Relaxed structures: LiInSi2O6

In LiInSi2O6, one In atom in 4 was replaced by Zn, Sn or Pb. All runs used one cell of 40 atoms, in which the atoms and the lattice relaxed.

LiInSi2O6 (C2/c), relaxed in r2SCAN+rVV10:
{"group": "C2/c", "cell": {"a": 9.763, "b": 9.062, "c": 5.377, "beta": 110.35}, "sites": [["In", "4e", 0, 0.1077, 0.25], ["Li", "4e", 0, 0.2433, 0.75], ["O", "8f", 0.123, 0.0831, 0.6643], ["O", "8f", 0.1272, 0.256, 0.1287], ["O", "8f", 0.1452, 0.4782, 0.4582], ["Si", "8f", 0.1974, 0.415, 0.22]]}

Zn substituting for In in LiInSi2O6 (C2/c), 1 in 4, spin-polarized, relaxed in r2SCAN:
{"group": "C2", "cell": {"a": 11.769, "b": 9.029, "c": 9.766, "beta": 121.06}, "sites": [["In", "2a", 0, 0.0164, 0], ["In", "4c", 0.2467, 0.7281, 0.7458], ["Li", "2a", 0, 0.3703, 0], ["Li", "2b", 0, 0.8619, 0.5], ["Li", "4c", 0.246, 0.3821, 0.7369], ["O", "4c", 0.0411, 0.7052, 0.6629], ["O", "4c", 0.0435, 0.2111, 0.1673], ["O", "4c", 0.0523, 0.3728, 0.6744], ["O", "4c", 0.0589, 0.8697, 0.1894], ["O", "4c", 0.1032, 0.6445, 0.9568], ["O", "4c", 0.1056, 0.1443, 0.4599], ["O", "4c", 0.1467, 0.604, 0.2896], ["O", "4c", 0.1474, 0.1129, 0.7928], ["O", "4c", 0.1904, 0.8799, 0.5616], ["O", "4c", 0.1935, 0.381, 0.0668], ["O", "4c", 0.2023, 0.5409, 0.5807], ["O", "4c", 0.2069, 0.0393, 0.0838], ["Si", "4c", 0.0114, 0.2114, 0.7087], ["Si", "4c", 0.0151, 0.709, 0.215], ["Si", "4c", 0.2358, 0.5409, 0.0383], ["Si", "4c", 0.2383, 0.0382, 0.5378], ["Zn", "2b", 0, 0.5208, 0.5]]}

Zn substituting for In in LiInSi2O6 (C2/c), 1 in 4, spin-polarized, relaxed in PBEsol:
{"group": "C2", "cell": {"a": 11.783, "b": 9.036, "c": 9.783, "beta": 121.04}, "sites": [["In", "2a", 0, 0.0162, 0], ["In", "4c", 0.2467, 0.7283, 0.7457], ["Li", "2a", 0, 0.37, 0], ["Li", "2b", 0, 0.8625, 0.5], ["Li", "4c", 0.2444, 0.3821, 0.7378], ["O", "4c", 0.0412, 0.7058, 0.6624], ["O", "4c", 0.0438, 0.2107, 0.1663], ["O", "4c", 0.0531, 0.374, 0.6767], ["O", "4c", 0.0605, 0.8701, 0.1903], ["O", "4c", 0.1035, 0.6456, 0.9581], ["O", "4c", 0.106, 0.1449, 0.4605], ["O", "4c", 0.1464, 0.6028, 0.2884], ["O", "4c", 0.1469, 0.1119, 0.7916], ["O", "4c", 0.1896, 0.879, 0.5604], ["O", "4c", 0.1927, 0.3805, 0.0664], ["O", "4c", 0.2013, 0.5407, 0.5808], ["O", "4c", 0.2069, 0.0392, 0.0844], ["Si", "4c", 0.0113, 0.2128, 0.7089], ["Si", "4c", 0.015, 0.709, 0.2149], ["Si", "4c", 0.2361, 0.5409, 0.0386], ["Si", "4c", 0.2386, 0.038, 0.5376], ["Zn", "2b", 0, 0.5186, 0.5]]}

Zn substituting for In in LiInSi2O6 (C2/c), 1 in 4, spin-polarized, relaxed in r2SCAN+rVV10:
{"group": "C2", "cell": {"a": 11.761, "b": 8.98, "c": 9.711, "beta": 121.12}, "sites": [["In", "2a", 0, 0.0169, 0], ["In", "4c", 0.2467, 0.7274, 0.7457], ["Li", "2a", 0, 0.372, 0], ["Li", "2b", 0, 0.863, 0.5], ["Li", "4c", 0.2459, 0.3805, 0.7367], ["O", "4c", 0.0409, 0.7041, 0.6624], ["O", "4c", 0.0434, 0.2116, 0.1674], ["O", "4c", 0.0532, 0.3747, 0.6756], ["O", "4c", 0.0596, 0.8706, 0.1912], ["O", "4c", 0.1049, 0.6468, 0.9595], ["O", "4c", 0.1075, 0.1477, 0.4632], ["O", "4c", 0.1451, 0.6011, 0.2864], ["O", "4c", 0.1458, 0.111, 0.7898], ["O", "4c", 0.1886, 0.8792, 0.5601], ["O", "4c", 0.1927, 0.3798, 0.0654], ["O", "4c", 0.2025, 0.5404, 0.5804], ["O", "4c", 0.2068, 0.0388, 0.0837], ["Si", "4c", 0.0109, 0.2123, 0.7075], ["Si", "4c", 0.0147, 0.7086, 0.2142], ["Si", "4c", 0.2364, 0.5407, 0.0394], ["Si", "4c", 0.2384, 0.0381, 0.5387], ["Zn", "2b", 0, 0.5216, 0.5]]}

Sn substituting for In in LiInSi2O6 (C2/c), 1 in 4, spin-polarized, relaxed in r2SCAN:
{"group": "C2", "cell": {"a": 11.787, "b": 9.171, "c": 9.866, "beta": 120.91}, "sites": [["In", "2a", 0, 0.0184, 0], ["In", "4c", 0.2498, 0.2352, 0.2488], ["Li", "2a", 0, 0.3667, 0], ["Li", "2b", 0, 0.866, 0.5], ["Li", "4c", 0.2466, 0.8844, 0.2453], ["O", "4c", 0.0426, 0.2069, 0.166], ["O", "4c", 0.0457, 0.7186, 0.6716], ["O", "4c", 0.0609, 0.8672, 0.182], ["O", "4c", 0.0634, 0.3623, 0.6886], ["O", "4c", 0.1012, 0.1434, 0.4557], ["O", "4c", 0.1019, 0.6436, 0.9561], ["O", "4c", 0.1465, 0.6082, 0.2975], ["O", "4c", 0.1475, 0.1016, 0.7948], ["O", "4c", 0.1877, 0.3826, 0.0614], ["O", "4c", 0.1926, 0.8835, 0.5658], ["O", "4c", 0.2077, 0.0431, 0.084], ["O", "4c", 0.2127, 0.5414, 0.5892], ["Si", "4c", 0.0148, 0.7127, 0.2116], ["Si", "4c", 0.0163, 0.2053, 0.7147], ["Si", "4c", 0.2332, 0.5393, 0.0353], ["Si", "4c", 0.234, 0.0408, 0.5362], ["Sn", "2b", 0, 0.5088, 0.5]]}

Sn substituting for In in LiInSi2O6 (C2/c), 1 in 4, spin-polarized, relaxed in PBEsol:
{"group": "C2", "cell": {"a": 11.808, "b": 9.174, "c": 9.861, "beta": 120.83}, "sites": [["In", "2a", 0, 0.0177, 0], ["In", "4c", 0.2496, 0.2355, 0.2489], ["Li", "2a", 0, 0.3662, 0], ["Li", "2b", 0, 0.866, 0.5], ["Li", "4c", 0.2467, 0.8845, 0.2459], ["O", "4c", 0.0428, 0.2068, 0.1653], ["O", "4c", 0.0453, 0.7154, 0.6696], ["O", "4c", 0.0614, 0.8677, 0.1838], ["O", "4c", 0.0649, 0.3638, 0.691], ["O", "4c", 0.1021, 0.1461, 0.4576], ["O", "4c", 0.1031, 0.645, 0.9579], ["O", "4c", 0.1459, 0.6063, 0.2952], ["O", "4c", 0.1465, 0.1, 0.7928], ["O", "4c", 0.187, 0.3819, 0.0607], ["O", "4c", 0.1903, 0.8834, 0.5645], ["O", "4c", 0.2073, 0.0429, 0.0845], ["O", "4c", 0.2123, 0.5422, 0.5892], ["Si", "4c", 0.0144, 0.7119, 0.2112], ["Si", "4c", 0.0161, 0.206, 0.7144], ["Si", "4c", 0.234, 0.5391, 0.036], ["Si", "4c", 0.234, 0.0412, 0.5369], ["Sn", "2b", 0, 0.5103, 0.5]]}

Sn substituting for In in LiInSi2O6 (C2/c), 1 in 4, spin-polarized, relaxed in r2SCAN+rVV10:
{"group": "C2", "cell": {"a": 11.772, "b": 9.127, "c": 9.813, "beta": 120.94}, "sites": [["In", "2a", 0, 0.019, 0], ["In", "4c", 0.2498, 0.2348, 0.2487], ["Li", "2a", 0, 0.3677, 0], ["Li", "2b", 0, 0.867, 0.5], ["Li", "4c", 0.2466, 0.8834, 0.2454], ["O", "4c", 0.0426, 0.2071, 0.1661], ["O", "4c", 0.0455, 0.718, 0.6713], ["O", "4c", 0.0616, 0.8682, 0.1834], ["O", "4c", 0.0646, 0.3633, 0.6903], ["O", "4c", 0.1026, 0.1459, 0.4584], ["O", "4c", 0.1035, 0.6459, 0.9589], ["O", "4c", 0.1451, 0.6058, 0.2946], ["O", "4c", 0.146, 0.099, 0.792], ["O", "4c", 0.1869, 0.3816, 0.06], ["O", "4c", 0.1914, 0.8825, 0.5643], ["O", "4c", 0.2077, 0.0431, 0.084], ["O", "4c", 0.2127, 0.5414, 0.589], ["Si", "4c", 0.0144, 0.7127, 0.2106], ["Si", "4c", 0.016, 0.2056, 0.7138], ["Si", "4c", 0.2337, 0.5392, 0.0362], ["Si", "4c", 0.2343, 0.0407, 0.5371], ["Sn", "2b", 0, 0.5098, 0.5]]}

Pb substituting for In in LiInSi2O6 (C2/c), 1 in 4, spin-polarized, relaxed in r2SCAN:
{"group": "C2", "cell": {"a": 11.803, "b": 9.225, "c": 9.895, "beta": 120.88}, "sites": [["In", "2a", 0, 0.0183, 0], ["In", "4c", 0.249, 0.2374, 0.249], ["Li", "2a", 0, 0.3639, 0], ["Li", "2b", 0, 0.8669, 0.5], ["Li", "4c", 0.2435, 0.8872, 0.2431], ["O", "4c", 0.0423, 0.2043, 0.1652], ["O", "4c", 0.0467, 0.7216, 0.6726], ["O", "4c", 0.0593, 0.866, 0.1796], ["O", "4c", 0.0733, 0.3576, 0.7035], ["O", "4c", 0.0985, 0.147, 0.4549], ["O", "4c", 0.1015, 0.6411, 0.9544], ["O", "4c", 0.1469, 0.6107, 0.3004], ["O", "4c", 0.147, 0.0945, 0.796], ["O", "4c", 0.1863, 0.3816, 0.0604], ["O", "4c", 0.1919, 0.8876, 0.5666], ["O", "4c", 0.2077, 0.0434, 0.0846], ["O", "4c", 0.2202, 0.5462, 0.594], ["Pb", "2b", 0, 0.5059, 0.5], ["Si", "4c", 0.0142, 0.7128, 0.2113], ["Si", "4c", 0.0193, 0.2023, 0.7187], ["Si", "4c", 0.2312, 0.0446, 0.5353], ["Si", "4c", 0.2324, 0.5368, 0.0333]]}

Pb substituting for In in LiInSi2O6 (C2/c), 1 in 4, spin-polarized, relaxed in PBEsol:
{"group": "C2", "cell": {"a": 11.826, "b": 9.231, "c": 9.895, "beta": 120.83}, "sites": [["In", "2a", 0, 0.0179, 0], ["In", "4c", 0.2489, 0.2375, 0.249], ["Li", "2a", 0, 0.3638, 0], ["Li", "2b", 0, 0.8671, 0.5], ["Li", "4c", 0.2438, 0.8871, 0.2436], ["O", "4c", 0.0425, 0.2044, 0.1646], ["O", "4c", 0.0468, 0.7208, 0.6719], ["O", "4c", 0.0602, 0.8663, 0.1806], ["O", "4c", 0.074, 0.3585, 0.7044], ["O", "4c", 0.0993, 0.1487, 0.4567], ["O", "4c", 0.1025, 0.6423, 0.9564], ["O", "4c", 0.146, 0.6091, 0.2987], ["O", "4c", 0.1461, 0.0932, 0.7941], ["O", "4c", 0.1855, 0.3811, 0.0598], ["O", "4c", 0.1904, 0.887, 0.5657], ["O", "4c", 0.2074, 0.0435, 0.085], ["O", "4c", 0.2202, 0.5461, 0.5945], ["Pb", "2b", 0, 0.5069, 0.5], ["Si", "4c", 0.0137, 0.7126, 0.2107], ["Si", "4c", 0.0188, 0.2027, 0.7181], ["Si", "4c", 0.2314, 0.0445, 0.5357], ["Si", "4c", 0.233, 0.5367, 0.034]]}

Pb substituting for In in LiInSi2O6 (C2/c), 1 in 4, spin-polarized, relaxed in r2SCAN+rVV10:
{"group": "C2", "cell": {"a": 11.786, "b": 9.184, "c": 9.839, "beta": 120.89}, "sites": [["In", "2a", 0, 0.0188, 0], ["In", "4c", 0.2491, 0.2368, 0.2492], ["Li", "2a", 0, 0.3648, 0], ["Li", "2b", 0, 0.8675, 0.5], ["Li", "4c", 0.2434, 0.8864, 0.2433], ["O", "4c", 0.0423, 0.2047, 0.1653], ["O", "4c", 0.0464, 0.7205, 0.6723], ["O", "4c", 0.0598, 0.8669, 0.181], ["O", "4c", 0.0744, 0.3587, 0.7053], ["O", "4c", 0.0998, 0.1498, 0.4577], ["O", "4c", 0.1029, 0.6431, 0.9574], ["O", "4c", 0.1456, 0.0925, 0.7932], ["O", "4c", 0.1457, 0.6083, 0.2975], ["O", "4c", 0.1858, 0.3807, 0.0596], ["O", "4c", 0.1905, 0.8867, 0.5651], ["O", "4c", 0.2076, 0.0435, 0.0845], ["O", "4c", 0.2202, 0.5461, 0.5938], ["Pb", "2b", 0, 0.5063, 0.5], ["Si", "4c", 0.0138, 0.7126, 0.2103], ["Si", "4c", 0.019, 0.2028, 0.7177], ["Si", "4c", 0.2313, 0.0446, 0.5362], ["Si", "4c", 0.233, 0.5367, 0.0344]]}
